Relaxed structures: Ce

In pure Ce, a fraction x of the Ce atoms was replaced by La. Every composition used one cell of 8 atoms, and the atoms and the lattice relaxed.

Ce (Fm-3m), relaxed in PBEsol (VASP):
{"group": "Fm-3m", "cell": {"a": 4.567}, "sites": [["Ce", "4a", 0, 0, 0]]}

La3Ce (Pm-3m), relaxed in PBEsol (VASP):
{"group": "Pm-3m", "cell": {"a": 4.982}, "sites": [["Ce", "1a", 0, 0, 0], ["La", "3c", 0, 0.5, 0.5]]}
